Relaxed structures: Mn2Ni3Ge

One point defect at a time was put into Mn2Ni3Ge: Ge vacancy; Ni-on-Ge antisite; O interstitial. The perfect cell has 24 atoms. Its lattice was held, and the atoms relaxed.

A neutral Ge vacancy in Mn2Ni3Ge (R-3m), 24-atom cell, spin-polarized, relaxed in r2SCAN:
{"group": "R-3m", "cell": {"a": 9.661, "c": 11.221}, "sites": [["Ge", "9e", 0, 0.5, 0], ["Mn", "6c", 0, 0, 0.3752], ["Mn", "18h", 0.0034, 0.5017, 0.6233], ["Ni", "18g", 0, 0.2518, 0.5], ["Ni", "18h", 0.0808, 0.1617, 0.1594]]}

A neutral Ge vacancy in Mn2Ni3Ge (R-3m), 24-atom cell, spin-polarized, relaxed in PBEsol:
{"group": "R-3m", "cell": {"a": 9.468, "c": 11.235}, "sites": [["Ge", "9e", 0, 0.5, 0], ["Mn", "6c", 0, 0, 0.3747], ["Mn", "18h", 0.0021, 0.5011, 0.6232], ["Ni", "18g", 0, 0.2514, 0.5], ["Ni", "18h", 0.0813, 0.1626, 0.1547]]}

A neutral Ni-on-Ge antisite in Mn2Ni3Ge (R-3m), 24-atom cell, spin-polarized, relaxed in r2SCAN:
{"group": "R-3m", "cell": {"a": 9.661, "c": 11.221}, "sites": [["Ge", "9e", 0, 0.5, 0], ["Mn", "6c", 0, 0, 0.376], ["Mn", "18h", 0.0104, 0.5052, 0.6239], ["Ni", "3a", 0, 0, 0], ["Ni", "18g", 0, 0.2508, 0.5], ["Ni", "18h", 0.0823, 0.1646, 0.1685]]}

A neutral Ni-on-Ge antisite in Mn2Ni3Ge (R-3m), 24-atom cell, spin-polarized, relaxed in PBEsol:
{"group": "R-3m", "cell": {"a": 9.468, "c": 11.235}, "sites": [["Ge", "9e", 0, 0.5, 0], ["Mn", "6c", 0, 0, 0.3755], ["Mn", "18h", 0.0098, 0.5049, 0.6243], ["Ni", "3a", 0, 0, 0], ["Ni", "18g", 0, 0.2512, 0.5], ["Ni", "18h", 0.0824, 0.1649, 0.1682]]}

A neutral O interstitial in Mn2Ni3Ge (R-3m), 24-atom cell, spin-polarized, relaxed in r2SCAN:
25
Lattice="0 5.5776 3.7403 -4.8304 -2.7888 3.7403 4.8304 -2.7888 3.7403" pbc="T T T"
Ni 1.167 0.711 1.871
Mn -2.607 -1.47 3.111
Mn 2.408 -1.376 3.239
Mn -0.017 2.825 3.239
Ge 4.78 -2.783 3.753
Mn 0.222 0.163 4.176
O -1.403 -0.774 4.379
Ni -0.03 -4.179 5.62
Ni -1.241 -2.165 5.647
Ni 1.208 -2.086 5.639
Ni 3.596 -2.041 5.599
Ni 2.412 0.034 5.567
Ni -2.524 0.061 5.648
Ni -1.232 2.143 5.639
Ni 1.205 2.123 5.567
Ni 0.003 4.188 5.599
Mn 0.022 0.048 7.015
Ge -2.401 -1.352 7.471
Ge 2.374 -1.21 7.475
Ge 0.109 2.713 7.475
Mn -0.047 -2.751 7.941
Mn -2.435 1.387 7.941
Mn 2.447 1.447 7.921
Ni -1.221 -0.671 9.337
Ni 1.167 -0.673 9.36

A neutral O interstitial in Mn2Ni3Ge (R-3m), 24-atom cell, spin-polarized, relaxed in PBEsol:
25
Lattice="0 5.4666 3.7449 -4.7342 -2.7333 3.7449 4.7342 -2.7333 3.7449" pbc="T T T"
Ni 0.003 -1.357 1.895
Ni 1.15 0.698 1.869
Mn -2.608 -1.472 3.123
Mn 2.363 -1.343 3.24
Mn -0.012 2.769 3.24
Ge 4.665 -2.739 3.77
Mn 0.211 0.156 4.199
O -1.384 -0.765 4.282
Ni 2.35 0.024 5.536
Ni 1.166 2.073 5.536
Ni -0.047 -4.102 5.628
Ni -1.21 -2.095 5.622
Ni 3.531 -2.001 5.641
Ni -2.449 0.051 5.623
Ni 3.52 2.066 5.616
Ni 1.181 -2.054 5.696
Ni -1.218 2.101 5.695
Mn 0.025 0.049 7.039
Ge -2.328 -1.31 7.457
Ge 2.346 -1.124 7.493
Ge 0.17 2.645 7.492
Mn -0.048 -2.702 7.948
Mn -2.394 1.361 7.948
Mn 2.427 1.435 7.96
Ni 1.128 -0.672 9.373
